Computed properties of Sn3Sc2Se6 (P-31m)

Sn3Sc2Se6 was modelled from Sn3Sb2Se6 (P-3) by replacing Sb by Sc.

VASP relaxed the cell in r2SCAN, with PBE PAW potentials (Sc_sv, Se, Sn_d), a 450 eV cutoff, Gaussian smearing of 0.1 eV. That geometry also served for the hybrid HSE06 (VASP). A copy was also relaxed with PBEsol (VASP) and the machine-learned potential MACE-MPA-0.

Computing times, on virtual CPUs of a shared Intel Xeon server
Method | k-points | One run
r2SCAN (VASP) | 6×6×5 | 4.8 min on 2 CPUs
PBEsol (VASP) | 6×6×5 | 5.1 min on 1 CPU
HSE06 (VASP) | 6×6×6 | 49 min on 16 CPUs
MACE-MPA-0 | n/a | under 1 s on 1 CPU
One run is the wall time to compute the 11-atom cell from scratch, at fixed geometry with those k-points, plus any analysis of its bands, orbitals and charges, which differs between methods. HSE06 (VASP) takes its exact exchange from every second k-point along each axis.

Property | Method and value
Band gap (eV) | r2SCAN gives 0.36, HSE06 gives 0.47, PBEsol gives 0.20
Formation energy (eV/atom) | r2SCAN gives −1.043, PBEsol gives −0.945, MACE-MPA-0 gives −0.962
Volume per atom (Å³) | r2SCAN gives 27.67, PBEsol gives 26.77, MACE-MPA-0 gives 27.74
Bulk modulus (GPa) | MACE-MPA-0 gives 42
Harmonic-mean electron mass (m_e) | r2SCAN gives 0.426
Harmonic-mean hole mass (m_e) | r2SCAN gives 1.15

In r2SCAN the gap is indirect; the valence edge is mainly Sc d, Se p and Sn s; the conduction edge is mainly Sn p and Sc d.

At 0 K, MACE-MPA-0 finds no imaginary vibration in a supercell of 44 atoms.

Trigonal, P-31m (No. 162), with a = 6.992 Å, c = 7.188 Å
Se 6k (0, 0.6423, 0.221)
Sn 1a (0, 0, 0), 2d (1/3, 2/3, 1/2)
Sc 2c (1/3, 2/3, 0)